Crystal record: MgLaLuO4 (Aem2)

The starting structure is that of MgLa2O4 (Cmce), with half of the La replaced by Lu in one ordered arrangement.

We optimised the atoms and lattice with plane-wave r2SCAN in VASP, keeping the symmetry. We then ran the hybrid HSE06@PBE (GPAW) on the result. For comparison we relaxed it with PBEsol (VASP).

Computing times, on virtual CPUs of a shared Intel Xeon server
Method | k-points | One run
r2SCAN (VASP) | 5×5×5 | not given
PBEsol (VASP) | 5×5×5 | not given
SCAN (VASP) | 5×5×5 | not given
HSE06@PBE (GPAW) | 3×3×3 | 8.1 min on 6 CPUs
One run is the wall time to compute the 14-atom cell from scratch, at fixed geometry with those k-points, plus any analysis of its bands, orbitals and charges, which differs between methods.

A machine-learned potential finds that this structure, once disturbed, distorts and gains at least 56 meV per atom.

Property | r2SCAN | HSE06@PBE | PBEsol
Band gap (eV) | 4.44 | 5.81 | 3.95
Formation energy (eV/atom) | −3.472 | n/a | −3.233
Volume per atom (Å³) | 12.82 | n/a | 12.68
Harmonic-mean electron mass (m_e) | 1.240 | n/a | 1.242

In r2SCAN the gap is indirect; the valence edge is mainly O p.

At 0 K, the machine-learned potential SevenNet-l3i5+D3(BJ) finds it unstable, with imaginary vibration at the zone centre (down to 149i cm⁻¹).

The crystal is orthorhombic (Aem2). Its primitive cell in fractional coordinates:
a, b, c = 5.567, 6.541, 6.541 Å; α, β, γ = 48.9°, 90°, 90°
O 0 0.284 0.284
O 0.8176 0.3107 0.8107
O 0.3488 0.1752 0.6752
O 0 0.784 0.784
O 0.5 0.234 0.234
O 0.6512 0.6752 0.1752
O 0.1824 0.8107 0.3107
O 0.5 0.734 0.734
Mg 0.2491 0.0084 0.5084
Mg 0.7509 0.5084 0.0084
La 0.2444 0.3551 0.8551
La 0.7556 0.8551 0.3551
Lu 0.7312 0.1325 0.6325
Lu 0.2688 0.6325 0.1325

La has 8 O at 2.22 to 2.87 Å; Lu has 4 O at 2.18 to 2.33 Å; Mg has 6 O at 1.96 to 2.38 Å.